Rb2SnBrI3 (I4mm)

Rb2SnBrI3 was derived from Cs2SnBrI3 (I4mm) by replacing Cs by Rb.

Method
The geometry is from HSE06 (VASP, 450 eV cutoff) under symmetry constraints. Single-point runs followed with rSCAN (VASP). Values from r2SCAN (VASP) and the machine-learned potential PET-OMat-S follow a separate relaxation.

Computing times, on virtual CPUs of a shared Intel Xeon server
Method | k-points | One run
HSE06 (VASP) | 3×3×3 | 7.1 min on 4 CPUs
r2SCAN (VASP) | 4×4×4 | 3.5 min on 1 CPU
rSCAN (VASP) | 4×4×4 | 3.5 min on 1 CPU
OFR2 (VASP) | 4×4×4 | 25 min on 1 CPU
DD-PBE0 (VASP) | 2×2×2 | 73 s on 2 CPUs
PET-OMat-S | n/a | under 1 s on 1 CPU
One run is the wall time to compute the 7-atom cell from scratch, at fixed geometry with those k-points, plus any analysis of its bands, orbitals and charges, which differs between methods. One run of DD-PBE0 (VASP) leaves out the run for its permittivity. Semilocal runs correct the energies, forces and stresses of HSE06 (VASP) for a coarse k-mesh, and a single run's time leaves them out.

A machine-learned potential finds that this structure, once disturbed, distorts and gains at least 31 meV per atom. Spin-orbit coupling is left out of the properties listed below, though the crystal holds I. The formation energy's elemental references include the Br2 molecule and the I2 molecule. The HSE06 k-mesh is coarse, which can put its gap about 0.05 eV off.

Structure
Tetragonal, I4mm (No. 107), with a = 6.207 Å, c = 18.082 Å
Br 2a (0, 0, 0.5275)
Sn 2a (0, 0, 0.3698)
I 2a (0, 0, 0.1911), 4b (0, 1/2, 0.3649)
Rb 2a (0, 0, 0.9951), 2a (0, 0, 0.7158)

Sn has 1 Br at 2.85 and 5 I at 3.10 to 3.23 Å.

Stability
At 0 K, PET-OMat-S finds it unstable, with imaginary vibration at the zone centre (down to 28i cm⁻¹).

Properties
Property | Method and value
Band gap (eV) | HSE06 gives 1.34, r2SCAN gives 1.11, rSCAN gives 1.11
Formation energy (eV/atom) | HSE06 gives −1.263, r2SCAN gives −1.368, PET-OMat-S gives −1.239
Volume per atom (Å³) | HSE06 gives 49.77, r2SCAN gives 49.46, PET-OMat-S gives 50.93
Harmonic-mean electron mass (m_e) | r2SCAN gives 0.169
Harmonic-mean hole mass (m_e) | r2SCAN gives 0.14

In HSE06 the gap is direct. The hybrid DD-PBE0 in the program VASP disagrees on the band gap, giving 2.27 eV.